Computed properties of CaMg3Mo4O16 (C2)

This crystal was built from MgMoO4 (P2/c) by replacing 25% of the Mg by Ca in an ordered pattern.

How was it computed?
VASP relaxed the cell in r2SCAN, with PBE PAW potentials (O, Mg, Ca_sv, Mo_sv), a 520 eV cutoff, Gaussian smearing of 0.02 eV. That geometry also served for the hybrid HSE06 (VASP). A copy was also relaxed with PBEsol (VASP).

Computing times, on virtual CPUs of a shared Intel Xeon server
Method | k-points | One run
r2SCAN (VASP) | 4×4×4 | 3 min on 6 CPUs
PBEsol (VASP) | 4×4×4 | 4.4 min on 2 CPUs
TM (VASP) | 4×4×4 | 5.1 min on 4 CPUs
MS2 (VASP) | 4×4×4 | 5.6 min on 4 CPUs
DD-RSH-CAM (VASP) | 2×2×2 | 7.3 min on 12 CPUs
HSE06 (VASP) | 2×2×2 | 6.6 min on 12 CPUs
HSE06+BSE (VASP) | 4×4×4 | 40 min on 16 CPUs
One run is the wall time to compute the 24-atom cell from scratch, at fixed geometry with those k-points, plus any analysis of its bands, orbitals and charges, which differs between methods. One run of DD-RSH-CAM (VASP) leaves out the run for its permittivity. The time of a method with +BSE in its name includes its semilocal bands and screening, but not the run whose gap it borrows.

What does the calculation predict?
Property | r2SCAN | HSE06 | PBEsol
Band gap (eV) | 3.01 | 4.04 | 2.67
Formation energy (eV/atom) | −2.564 | n/a | −2.420
Volume per atom (Å³) | 11.38 | n/a | 11.33
Harmonic-mean electron mass (m_e) | 3.216 | n/a | 3.474

In r2SCAN the gap is indirect; the valence edge is mainly O p; the conduction edge is mainly Mo d. The hybrid DD-RSH-CAM in the program VASP disagrees on the band gap, giving 5.06 eV. Excitons were added by the Bethe-Salpeter equation (HSE06+BSE, in VASP), on PBEsol bands moved rigidly to the gap of HSE06. A supercell's folded zone can make an indirect gap and its exciton count as direct. In tests, such excitons' binding energies lay up to 35% above those of published calculations. The ions are held still. In a polar crystal their screening weakens the real binding, at times severalfold if it is well under 1 eV. The equation's k-mesh and limited bands can put its refractive index 5% off, or 10% near the absorption edge. HSE06's gap is often 1 to 3 eV too narrow in a wide-gap crystal, and about 1 eV in a thin film, which puts the excitons too low by as much, and an index up to 15% too high. In HSE06+BSE, the lowest direct exciton's binding energy is 0.97 eV, the lowest bright exciton's energy is 3.15 eV and the mean refractive index at 589 nm is 2.37. The binding energy counts from the smallest direct gap, and that exciton is bright.

What is known of its stability?
At 0 K, the machine-learned potential MACE-MPA-0 finds almost no stiffness against one strain. Its r2SCAN energy of mixing from MgMoO4 and CaMoO4 in the P2/c structure is +28 meV/atom.

Where are the atoms?
Monoclinic, C2 (No. 5), with a = 9.581 Å, b = 11.493 Å, c = 6.846 Å, β = 133.5°
O 4c (0.049, 0.0602, 0.346), 4c (0.066, 0.5705, 0.380), 4c (0.213, 0.6917, 0.176), 4c (0.193, 0.1856, 0.138), 4c (0.252, 0.4179, 0.210), 4c (0.240, 0.9315, 0.186), 4c (0.011, 0.8163, 0.300), 4c (0.011, 0.3276, 0.300)
Ca 2a (0, 0.5307, 0)
Mg 2a (0, 0.0341, 0), 4c (0.242, 0.2175, 0.483)
Mo 4c (0.248, 0.7809, 0.002), 2b (0, 0.9669, 1/2), 2b (0, 0.4694, 1/2)